Trigonal Cu3GaO3 from first principles

Cu3GaO3 was modelled from Ag3BO3 (R32) by replacing B by Ga, then replacing Ag by Cu.

Method
Structure relaxed by PBEsol in the program VASP. Relaxed separately: the machine-learned potential MACE-MPA-0.

Computing times, on virtual CPUs of a shared Intel Xeon server
Method | k-points | One run
PBEsol (VASP) | 13×13×13 | 2.8 min on 2 CPUs
MS2 (VASP) | 13×13×13 | 10 min on 6 CPUs
MACE-MPA-0 | n/a | under 1 s on 1 CPU
One run is the wall time to compute the 7-atom cell from scratch, at fixed geometry with those k-points, plus any analysis of its bands, orbitals and charges, which differs between methods.

A machine-learned potential finds that this structure, once disturbed, distorts and gains at least 260 meV per atom. The density of states is a broadened average over interpolated bands, and can be 20% or more from the value at the Fermi level itself.

Structure
The crystal is trigonal (R32). Its primitive cell in JSON:
{"lattice_angstrom": [[2.8321, 0.0, 0.0], [0.944, 2.8497, -4.9358], [0.944, 2.8497, 4.9358]], "species": ["Ga", "O", "O", "O", "Cu", "Cu", "Cu"], "fractional": [[0.0, 0.0, 0.0], [0.1802, 0.6396, 0.8198], [0.0, 0.1802, 0.8198], [0.8198, 0.1802, 0.3604], [0.4732, 0.5268, 0.0535], [0.5268, 0.9465, 0.4732], [0.0, 0.5268, 0.4732]]}

Properties
Property | Method and value
Formation energy (eV/atom) | PBEsol gives −0.501, MACE-MPA-0 gives −0.594
Volume per atom (Å³) | PBEsol gives 11.38, MACE-MPA-0 gives 11.96
Density of states at E_F (states/eV per atom) | PBEsol gives 0.78

It has no band gap in PBEsol, and the states at the Fermi level are mainly Cu d and O p.

Stability
At 0 K, MACE-MPA-0 finds it unstable, with imaginary vibration at the zone centre (down to 181i cm⁻¹).